Relaxed structures: BaO

Films of BaO with (001) faces were cut to different thicknesses. Each has the bulk's composition, and bare surfaces. The in-plane lattice was held at the bulk's, and all atoms relaxed.

BaO (Fm-3m), relaxed in WC (SIESTA):
{"group": "Fm-3m", "cell": {"a": 5.511}, "sites": [["Ba", "4a", 0, 0, 0], ["O", "4b", 0, 0, 0.5]]}

The (001) surface of BaO (Fm-3m), 5.5 Å film, relaxed in r2SCAN (our DFT code):
4
Lattice="3.9204 0 0 0 3.9204 0 0 0 15.7448" pbc="T T F"
Ba 1.96 1.96 6.516
O 0 0 6.753
O 1.96 1.96 8.992
Ba 0 0 9.229

The (001) surface of BaO (Fm-3m), 5.5 Å film, relaxed in PBEsol (our DFT code):
4
Lattice="3.8819 0 0 0 3.8819 0 0 0 15.7448" pbc="T T F"
Ba 1.941 1.941 6.526
O 0 0 6.778
O 1.941 1.941 8.967
Ba 0 0 9.218

The (001) surface of BaO (Fm-3m), 5.5 Å film, relaxed in WC (SIESTA):
4
Lattice="3.8965 0 0 0 3.8965 0 0 0 15.7448" pbc="T T F"
Ba 1.948 1.948 6.529
O 0 0 6.749
O 1.948 1.948 8.996
Ba 0 0 9.216

The (001) surface of BaO (Fm-3m), 8.2 Å film, relaxed in r2SCAN (our DFT code):
6
Lattice="3.9204 0 0 0 3.9204 0 0 0 18.4896" pbc="T T F"
Ba 1.96 1.96 6.512
O 0 0 6.607
Ba 0 0 9.245
O 1.96 1.96 9.245
O 0 0 11.883
Ba 1.96 1.96 11.978

The (001) surface of BaO (Fm-3m), 8.2 Å film, relaxed in PBEsol (our DFT code):
6
Lattice="3.8819 0 0 0 3.8819 0 0 0 18.4896" pbc="T T F"
Ba 1.941 1.941 6.539
O 0 0 6.638
Ba 0 0 9.245
O 1.941 1.941 9.245
O 0 0 11.852
Ba 1.941 1.941 11.951

The (001) surface of BaO (Fm-3m), 8.2 Å film, relaxed in WC (SIESTA):
6
Lattice="3.8965 0 0 0 3.8965 0 0 0 18.4896" pbc="T T F"
Ba 1.948 1.948 6.539
O 0 0 6.612
Ba 0 0 9.245
O 1.948 1.948 9.245
O 0 0 11.878
Ba 1.948 1.948 11.951

The (001) surface of BaO (Fm-3m), 11.0 Å film, relaxed in r2SCAN (our DFT code):
8
Lattice="3.9204 0 0 0 3.9204 0 0 0 21.2344" pbc="T T F"
Ba 1.96 1.96 6.486
O 0 0 6.655
O 1.96 1.96 9.079
Ba 0 0 9.216
Ba 1.96 1.96 12.019
O 0 0 12.156
O 1.96 1.96 14.579
Ba 0 0 14.749

The (001) surface of BaO (Fm-3m), 11.0 Å film, relaxed in PBEsol (our DFT code):
8
Lattice="3.8819 0 0 0 3.8819 0 0 0 21.2344" pbc="T T F"
Ba 1.941 1.941 6.519
O 0 0 6.705
O 1.941 1.941 9.064
Ba 0 0 9.224
Ba 1.941 1.941 12.01
O 0 0 12.17
O 1.941 1.941 14.529
Ba 0 0 14.716

The (001) surface of BaO (Fm-3m), 11.0 Å film, relaxed in WC (SIESTA):
8
Lattice="3.8965 0 0 0 3.8965 0 0 0 21.2344" pbc="T T F"
Ba 1.948 1.948 6.518
O 0 0 6.669
O 1.948 1.948 9.089
Ba 0 0 9.226
Ba 1.948 1.948 12.009
O 0 0 12.145
O 1.948 1.948 14.566
Ba 0 0 14.717

The (001) surface of BaO (Fm-3m), 13.7 Å film, relaxed in r2SCAN (our DFT code):
10
Lattice="3.9204 0 0 0 3.9204 0 0 0 23.9793" pbc="T T F"
Ba 1.96 1.96 6.477
O 0 0 6.61
O 1.96 1.96 9.131
Ba 0 0 9.205
O 0 0 11.99
Ba 1.96 1.96 11.99
Ba 0 0 14.774
O 1.96 1.96 14.848
O 0 0 17.37
Ba 1.96 1.96 17.502

The (001) surface of BaO (Fm-3m), 13.7 Å film, relaxed in PBEsol (our DFT code):
10
Lattice="3.8819 0 0 0 3.8819 0 0 0 23.9793" pbc="T T F"
Ba 1.941 1.941 6.529
O 0 0 6.673
O 1.941 1.941 9.146
Ba 0 0 9.231
O 0 0 11.99
Ba 1.941 1.941 11.99
Ba 0 0 14.748
O 1.941 1.941 14.833
O 0 0 17.307
Ba 1.941 1.941 17.45

The (001) surface of BaO (Fm-3m), 13.7 Å film, relaxed in WC (SIESTA):
10
Lattice="3.8965 0 0 0 3.8965 0 0 0 23.9793" pbc="T T F"
Ba 1.948 1.948 6.519
O 0 0 6.634
O 1.948 1.948 9.15
Ba 0 0 9.223
O 0 0 11.99
Ba 1.948 1.948 11.99
Ba 0 0 14.756
O 1.948 1.948 14.83
O 0 0 17.345
Ba 1.948 1.948 17.46
